Relaxed structures: VPt2Se4Te2

A uniaxial stress strained VPt2Se4Te2 along [010]. Positive strain is tensile. Indices refer to the conventional cell of the ordered crystal (C2/m). On the hexagonal axes of the simpler crystal in which Se and Te aren't told apart, [010] is of the type <10-10>. The atoms and the rest of the lattice relaxed, so that the only stress is the imposed one.

VPt2Se4Te2 (C2/m), -1.6% uniaxial strain along [010], spin-polarized, relaxed in PBE+D3(BJ) (GPAW):
{"group": "C2/m", "cell": {"a": 6.68, "b": 11.008, "c": 5.273, "beta": 91.92}, "sites": [["Pt", "4g", 0, 0.3292, 0], ["Se", "8j", 0.1822, 0.1613, 0.2531], ["Te", "4i", 0.1786, 0.5, 0.284], ["V", "2a", 0, 0, 0]]}

VPt2Se4Te2 (C2/m), -0.8% uniaxial strain along [010], spin-polarized, relaxed in PBE+D3(BJ) (GPAW):
{"group": "C2/m", "cell": {"a": 6.659, "b": 11.098, "c": 5.258, "beta": 92.17}, "sites": [["Pt", "4g", 0, 0.3295, 0], ["Se", "8j", 0.1815, 0.1614, 0.2529], ["Te", "4i", 0.1784, 0.5, 0.2843], ["V", "2a", 0, 0, 0]]}

VPt2Se4Te2 (C2/m), +0.8% uniaxial strain along [010], spin-polarized, relaxed in PBE+D3(BJ) (GPAW):
{"group": "C2/m", "cell": {"a": 6.618, "b": 11.277, "c": 5.228, "beta": 92.65}, "sites": [["Pt", "4g", 0, 0.3301, 0], ["Se", "8j", 0.1803, 0.1617, 0.2523], ["Te", "4i", 0.178, 0.5, 0.285], ["V", "2a", 0, 0, 0]]}

VPt2Se4Te2 (C2/m), +1.6% uniaxial strain along [010], spin-polarized, relaxed in PBE+D3(BJ) (GPAW):
{"group": "C2/m", "cell": {"a": 6.597, "b": 11.366, "c": 5.213, "beta": 92.89}, "sites": [["Pt", "4g", 0, 0.3303, 0], ["Se", "8j", 0.1797, 0.1618, 0.252], ["Te", "4i", 0.1778, 0.5, 0.2853], ["V", "2a", 0, 0, 0]]}

VPt2Se4Te2 (C2/m), +1.6% uniaxial strain along [010], other dimensions held, spin-polarized, relaxed in PBE+D3(BJ) (GPAW):
{"group": "C2/m", "cell": {"a": 6.638, "b": 11.366, "c": 5.243, "beta": 92.41}, "sites": [["Pt", "4g", 0, 0.33, 0], ["Se", "8j", 0.1791, 0.1618, 0.2502], ["Te", "4i", 0.1762, 0.5, 0.2824], ["V", "2a", 0, 0, 0]]}
